Relaxed structures: AlB2N3

In AlB2N3, every Al atom was replaced by Sc, Ga or In. Each began in the structure of AlB2N3, and the atoms and the lattice relaxed within its symmetry.

AlB2N3 (R32), unstable to distortion according to a learned potential, relaxed in r2SCAN+D3(BJ) (our DFT code):
{"group": "R32", "cell": {"a": 4.675, "c": 20.078}, "sites": [["Al", "6c", 0, 0, 0.1852], ["B", "3a", 0, 0, 0], ["B", "3b", 0, 0, 0.5], ["B", "6c", 0, 0, 0.3349], ["N", "9d", 0, 0.6663, 0], ["N", "9e", 0, 0.2961, 0.5]]}

AlB2N3 (R32), unstable to distortion according to a learned potential, relaxed in rVV10 (VASP):
{"group": "R32", "cell": {"a": 4.717, "c": 20.314}, "sites": [["Al", "6c", 0, 0, 0.1852], ["B", "3a", 0, 0, 0], ["B", "3b", 0, 0, 0.5], ["B", "6c", 0, 0, 0.3347], ["N", "9d", 0, 0.6664, 0], ["N", "9e", 0, 0.2954, 0.5]]}

ScB2N3 (R32), unstable to distortion according to a learned potential, relaxed in r2SCAN+D3(BJ) (our DFT code):
{"group": "R32", "cell": {"a": 4.562, "c": 22.624}, "sites": [["B", "3a", 0, 0, 0], ["B", "3b", 0, 0, 0.5], ["B", "6c", 0, 0, 0.3357], ["N", "9d", 0, 0.6664, 0], ["N", "9e", 0, 0.3071, 0.5], ["Sc", "6c", 0, 0, 0.2144]]}

ScB2N3 (R32), unstable to distortion according to a learned potential, relaxed in rVV10 (VASP):
{"group": "R32", "cell": {"a": 4.597, "c": 22.881}, "sites": [["B", "3a", 0, 0, 0], ["B", "3b", 0, 0, 0.5], ["B", "6c", 0, 0, 0.3352], ["N", "9d", 0, 0.6667, 0], ["N", "9e", 0, 0.307, 0.5], ["Sc", "6c", 0, 0, 0.2152]]}

GaB2N3 (R32), unstable to distortion according to a learned potential, relaxed in rVV10 (VASP):
{"group": "R32", "cell": {"a": 4.749, "c": 20.394}, "sites": [["B", "3a", 0, 0, 0], ["B", "3b", 0, 0, 0.5], ["B", "6c", 0, 0, 0.3343], ["Ga", "6c", 0, 0, 0.1914], ["N", "9d", 0, 0.6668, 0], ["N", "9e", 0, 0.2911, 0.5]]}

InB2N3 (R32), unstable to distortion according to a learned potential, relaxed in rVV10 (VASP):
{"group": "R32", "cell": {"a": 4.455, "c": 29.785}, "sites": [["B", "3a", 0, 0, 0], ["B", "3b", 0, 0, 0.5], ["B", "6c", 0, 0, 0.3329], ["In", "6c", 0, 0, 0.2199], ["N", "9d", 0, 0.667, 0], ["N", "9e", 0, 0.3184, 0.5]]}

GaB2N3 (R32), held on the lattice of AlB2N3, relaxed in r2SCAN+D3(BJ) (our DFT code):
{"group": "R32", "cell": {"a": 4.675, "c": 20.08}, "sites": [["B", "3a", 0, 0, 0], ["B", "3b", 0, 0, 0.5], ["B", "6c", 0, 0, 0.3347], ["Ga", "6c", 0, 0, 0.1916], ["N", "9d", 0, 0.6666, 0], ["N", "9e", 0, 0.2929, 0.5]]}

GaB2N3 (R32), held on the lattice of AlB2N3, relaxed in rVV10 (VASP):
{"group": "R32", "cell": {"a": 4.717, "c": 20.312}, "sites": [["B", "3a", 0, 0, 0], ["B", "3b", 0, 0, 0.5], ["B", "6c", 0, 0, 0.3343], ["Ga", "6c", 0, 0, 0.1937], ["N", "9d", 0, 0.6668, 0], ["N", "9e", 0, 0.2924, 0.5]]}
